Monoclinic TiSn3Te3S5 from first principles

TiSn3Te3S5 was built from TiSn3S8 (P2/m; itself made from SnS2 by substitution) by replacing 37.5% of the S by Te in an ordered pattern.

The geometry is from rVV10 (420 eV cutoff) under symmetry constraints.

Computing times, on virtual CPUs of a shared Intel Xeon server
Method | k-points | One run
rVV10 | 5×8×2 | 4.1 min on 1 CPU
HSE06 | 3×5×1 | 4.7 min on 1 CPU
HSE12 | 3×5×1 | 5.1 min on 1 CPU
One run is the wall time to compute the 12-atom cell from scratch, at fixed geometry with those k-points, plus any analysis of its bands, orbitals and charges, which differs between methods.

The formation energy's elemental references include the S8 molecule. The density of states is a broadened average over interpolated bands, and can be 20% or more from the value at the Fermi level itself. The geometry comes from the rVV10 functional, which tends to make lattice constants too large, by up to about 3%.

The crystal is monoclinic (Pm). Its primitive cell in fractional coordinates:
a, b, c = 6.434, 3.689, 13.643 Å; α, β, γ = 90°, 92.16°, 90°
S 0.76 0 0.5656
S 0.203 0.5 0.652
S 0.7878 0.5 0.3403
S 0.7844 0 0.0909
S 0.2204 0 0.9104
Te 0.2753 0 0.4397
Te 0.3201 0.5 0.1597
Te 0.6819 0.5 0.8345
Ti 0.954 0.5 0.5058
Sn 0.9983 0 0.7437
Sn 0.0142 0 0.2578
Sn 0.0006 0.5 0.9996

Property | rVV10
Formation energy (eV/atom) | −0.509
Volume per atom (Å³) | 26.97
Bulk modulus (GPa) | 28
Density of states within 0.4 eV of E_F (states/eV per atom) | 0.32
Shear modulus (GPa) | 14

It has no band gap in rVV10.

At 0 K, rVV10 finds no imaginary vibration at the zone centre.